ScPd7Ga2 (I4/mmm)

The starting structure is a calculated one from the Alexandria database (agm005870992).

r2SCAN: meta-GGA DFT (our DFT code), gave the structure
PBEsol: plane-wave DFT (our DFT code), relaxed for itself
PET-OMAD-S: machine-learned potential, relaxed for itself

Computing times, on virtual CPUs of a shared AMD EPYC server
Method | k-points | One run
r2SCAN (our DFT code) | 7×7×7 | 63 s on 1 CPU
r2SCAN (VASP) | 7×7×7 | not given
PBEsol (our DFT code) | 7×7×7 | 44 s on 1 CPU
r2SCAN+SOC (our DFT code) | 7×7×7 | 1.7 min on 2 CPUs
HSE06 (our DFT code) | 7×7×7 | 50 s on 12 CPUs
HISS (our DFT code) | 7×7×7 | 54 s on 12 CPUs
PET-OMAD-S | n/a | under 1 s on 1 CPU
One run is the wall time to compute the 10-atom cell from scratch, at fixed geometry with those k-points, plus any analysis of its bands, orbitals and charges, which differs between methods.

The density of states is a broadened average over interpolated bands, and can be 20% or more from the value at the Fermi level itself.

The crystal is tetragonal (I4/mmm). Its primitive cell in POSCAR format:
ScPd7Ga2
1.0
0 -4.0456 0
-4.0456 0 0
2.0228 -2.0228 -9.809
Sc Ga Pd
1 2 7
Direct
0 0 0
0.3253 0.6747 0.3493
0.6747 0.3253 0.6507
0.5 0.5 0
0.75 0.75 0.5
0.25 0.25 0.5
0.5991 0.9009 0.8018
0.4009 0.0991 0.1982
0.0991 0.4009 0.8018
0.9009 0.5991 0.1982

At 0 K, PBEsol finds no imaginary vibration at the zone centre.

Property | r2SCAN | PBEsol | PET-OMAD-S
Formation energy (eV/atom) | −0.695 | −0.659 | −0.650
Volume per atom (Å³) | 16.05 | 15.75 | 15.80
Bulk modulus (GPa) | n/a | 159 | 148
Density of states at E_F (states/eV per atom) | 0.17 | 0.19 | n/a
Shear modulus (GPa) | n/a | 51 | 45
Debye temperature from elasticity (K) | n/a | 305 | 286
Highest phonon at Γ (cm⁻¹) | n/a | 253 | 244

It has no band gap in r2SCAN. It has none in HSE06 or HISS either.